Computed properties of VWSn (I4/mmm)

The starting structure is a calculated one from the Alexandria database (agm001023418).

Method
Structure relaxed by PBEsol in a DFT program. Also run on that structure: the hybrid HSE06. Relaxed separately: the machine-learned potential PET-OMat-S and r2SCAN.

Computing times, on virtual CPUs of a shared AMD EPYC server
Method | k-points | One run
PBEsol | 12×12×12 | 60 s on 1 CPU
r2SCAN | 12×12×12 | 46 s on 1 CPU
HSE06 | 11×11×11 | 34 s on 16 CPUs
HISS | 11×11×11 | 34 s on 16 CPUs
PET-OMat-S | n/a | under 1 s on 1 CPU
PBEsol+DMFT (w2dynamics) | 12×12×12 | not given
One run is the wall time to compute the 6-atom cell from scratch, at fixed geometry with those k-points, plus any analysis of its bands, orbitals and charges, which differs between methods. DMFT's k-points and times are for primitive cells, which can have fewer atoms, and one run covers its bands and all the iterations of its loop.

HSE06 tends to make a metal's bands too wide and its moments too large, so a GGA is often nearer to measurement. The density of states is a broadened average over interpolated bands, and can be 20% or more from the value at the Fermi level itself.

Properties
Property | PBEsol | HSE06 | PET-OMat-S | r2SCAN
Formation energy (eV/atom) | −0.037 | n/a | −0.006 | −0.004
Volume per atom (Å³) | 17.60 | n/a | 18.25 | 17.93
Bulk modulus (GPa) | 155 | n/a | 129 | 154
Density of states at E_F (states/eV per atom) | 0.95 | 0.59 | n/a | 0.88
Shear modulus (GPa) | 64 | n/a | 57 | 56
Debye temperature from elasticity (K) | 308 | n/a | 292 | 290
Highest phonon at Γ (cm⁻¹) | 297 | n/a | 269 | 303

It has no band gap in PBEsol, and the states at the Fermi level are mainly V d. It has none in HSE06 or HISS either. Dynamical mean-field theory (PBEsol+DMFT in w2dynamics; U = 4.9 eV and J = 0.64 eV on V d) describes the paramagnet at 600 K. Such results depend on U and J. The paramagnet is a Fermi liquid. It has a mass enhancement of 1.3 and no large unscreened d moment.

Stability
At 0 K, PBEsol finds no imaginary vibration at the zone centre.

Structure
{"space_group": "I4/mmm (No. 139)", "abc_angstrom": [3.152, 3.152, 21.26], "angles": [90, 90, 90], "sites": [["V", "4e", 0, 0, 0.1477], ["Sn", "4e", 0, 0, 0.4325], ["W", "4e", 0, 0, 0.2873]]}